Relaxed structures: Nb10MnRe

In Nb10MnRe, every Mn atom was replaced by Cr, Fe or Ni. Each began in the structure of Nb10MnRe, and the atoms and the lattice relaxed within its symmetry.

Nb10MnRe (I4/mmm), relaxed in LDA (VASP):
{"group": "I4/mmm", "cell": {"a": 4.488, "c": 19.423}, "sites": [["Mn", "2a", 0, 0, 0], ["Nb", "4d", 0, 0.5, 0.25], ["Nb", "4e", 0, 0, 0.1652], ["Nb", "4e", 0, 0, 0.3345], ["Nb", "8g", 0, 0.5, 0.0782], ["Re", "2b", 0, 0, 0.5]]}

Nb10CrRe (I4/mmm), relaxed in r2SCAN (our DFT code):
{"group": "I4/mmm", "cell": {"a": 4.569, "c": 19.731}, "sites": [["Cr", "2a", 0, 0, 0], ["Nb", "4d", 0, 0.5, 0.25], ["Nb", "4e", 0, 0, 0.165], ["Nb", "4e", 0, 0, 0.3339], ["Nb", "8g", 0, 0.5, 0.0778], ["Re", "2b", 0, 0, 0.5]]}

Nb10CrRe (I4/mmm), relaxed in PBEsol (our DFT code):
{"group": "I4/mmm", "cell": {"a": 4.532, "c": 19.511}, "sites": [["Cr", "2a", 0, 0, 0], ["Nb", "4d", 0, 0.5, 0.25], ["Nb", "4e", 0, 0, 0.1646], ["Nb", "4e", 0, 0, 0.3339], ["Nb", "8g", 0, 0.5, 0.0784], ["Re", "2b", 0, 0, 0.5]]}

Nb10CrRe (I4/mmm), relaxed in r2SCAN+rVV10 (our DFT code):
{"group": "I4/mmm", "cell": {"a": 4.557, "c": 19.672}, "sites": [["Cr", "2a", 0, 0, 0], ["Nb", "4d", 0, 0.5, 0.25], ["Nb", "4e", 0, 0, 0.1649], ["Nb", "4e", 0, 0, 0.3339], ["Nb", "8g", 0, 0.5, 0.0779], ["Re", "2b", 0, 0, 0.5]]}

Nb10FeRe (I4/mmm), spin-polarized, relaxed in PBEsol (our DFT code):
{"group": "I4/mmm", "cell": {"a": 4.526, "c": 19.503}, "sites": [["Fe", "2a", 0, 0, 0], ["Nb", "4d", 0, 0.5, 0.25], ["Nb", "4e", 0, 0, 0.1654], ["Nb", "4e", 0, 0, 0.3349], ["Nb", "8g", 0, 0.5, 0.0781], ["Re", "2b", 0, 0, 0.5]]}

Nb10FeRe (I4/mmm), spin-polarized, relaxed in r2SCAN+rVV10 (our DFT code):
{"group": "I4/mmm", "cell": {"a": 4.563, "c": 19.64}, "sites": [["Fe", "2a", 0, 0, 0], ["Nb", "4d", 0, 0.5, 0.25], ["Nb", "4e", 0, 0, 0.1659], ["Nb", "4e", 0, 0, 0.3346], ["Nb", "8g", 0, 0.5, 0.0781], ["Re", "2b", 0, 0, 0.5]]}

Nb10ReNi (I4/mmm), relaxed in PBEsol (our DFT code):
{"group": "I4/mmm", "cell": {"a": 4.556, "c": 19.32}, "sites": [["Nb", "4d", 0, 0.5, 0.25], ["Nb", "4e", 0, 0, 0.1655], ["Nb", "4e", 0, 0, 0.3355], ["Nb", "8g", 0, 0.5, 0.0785], ["Ni", "2a", 0, 0, 0], ["Re", "2b", 0, 0, 0.5]]}

Nb10ReNi (I4/mmm), relaxed in LDA (VASP):
{"group": "I4/mmm", "cell": {"a": 4.526, "c": 19.182}, "sites": [["Nb", "4d", 0, 0.5, 0.25], ["Nb", "4e", 0, 0, 0.1654], ["Nb", "4e", 0, 0, 0.3354], ["Nb", "8g", 0, 0.5, 0.0786], ["Ni", "2a", 0, 0, 0], ["Re", "2b", 0, 0, 0.5]]}

Nb10ReNi (I4/mmm), relaxed in r2SCAN+rVV10 (our DFT code):
{"group": "I4/mmm", "cell": {"a": 4.578, "c": 19.458}, "sites": [["Nb", "4d", 0, 0.5, 0.25], ["Nb", "4e", 0, 0, 0.1655], ["Nb", "4e", 0, 0, 0.3355], ["Nb", "8g", 0, 0.5, 0.0783], ["Ni", "2a", 0, 0, 0], ["Re", "2b", 0, 0, 0.5]]}

Nb10ReNi (I4/mmm), relaxed in HSE06 (our DFT code):
{"group": "I4/mmm", "cell": {"a": 4.568, "c": 19.482}, "sites": [["Nb", "4d", 0, 0.5, 0.25], ["Nb", "4e", 0, 0, 0.166], ["Nb", "4e", 0, 0, 0.3353], ["Nb", "8g", 0, 0.5, 0.0785], ["Ni", "2a", 0, 0, 0], ["Re", "2b", 0, 0, 0.5]]}
